Computed properties of Ti2TaNbMo4 (P21/m)

Ti2TaNbMo4 was derived from TiNbMo2 (C2/m; itself made from Nb by substitution) by making a 2 + 2 superlattice of Nb and Ta (100) planes ({10-10} on the underlying hexagonal axes).

Method
VASP relaxed the cell in PBE, with PBE PAW potentials (Ti_sv, Nb_sv, Mo_sv, Ta_pv), a 450 eV cutoff, Gaussian smearing of 0.1 eV. A copy was also relaxed with the machine-learned potential MACE-MPA-0.

Computing times, on virtual CPUs of a shared Intel Xeon (Granite Rapids) server
Method | k-points | One run
PBE (VASP) | 12×4×3 | 4.1 min on 12 CPUs
MACE-MPA-0 | n/a | under 1 s on 1 CPU
One run is the wall time to compute the 16-atom cell from scratch, at fixed geometry with those k-points, plus any analysis of its bands, orbitals and charges, which differs between methods.

The density of states is a broadened average over interpolated bands, and can be 20% or more from the value at the Fermi level itself. The k-mesh alone can make changes of about 3% in the density of states, so its trend here is hardly resolved.

Properties
Property | Method and value
Formation energy (eV/atom) | PBE gives −0.074, MACE-MPA-0 gives −0.083
Volume per atom (Å³) | PBE gives 16.43, MACE-MPA-0 gives 16.43
Bulk modulus (GPa) | MACE-MPA-0 gives 213
Density of states within 0.4 eV of E_F (states/eV per atom) | PBE gives 1.04

It has no band gap in PBE, and the states at the Fermi level are mainly Mo d and Ti d.

Stability
At 0 K, MACE-MPA-0 finds no imaginary vibration in a supercell of 64 atoms.

Structure
The crystal is monoclinic (P21/m). Its primitive cell in fractional coordinates:
a, b, c = 2.826, 8.823, 10.613 Å; α, β, γ = 90°, 83.31°, 90°
Ti 0.4969 0 0
Ti 0.7531 0.5 0.25
Ti 0.0027 0 0.5001
Ti 0.2473 0.5 0.7499
Ta 0.5008 0.5 0
Ta 0.7492 0 0.25
Nb 0.9992 0.5 0.4999
Nb 0.2508 0 0.7501
Mo 0.125 0.25 0.125
Mo 0.3703 0.7502 0.3752
Mo 0.625 0.25 0.625
Mo 0.8797 0.7498 0.8748
Mo 0.125 0.75 0.125
Mo 0.3703 0.2498 0.3752
Mo 0.625 0.75 0.625
Mo 0.8797 0.2502 0.8748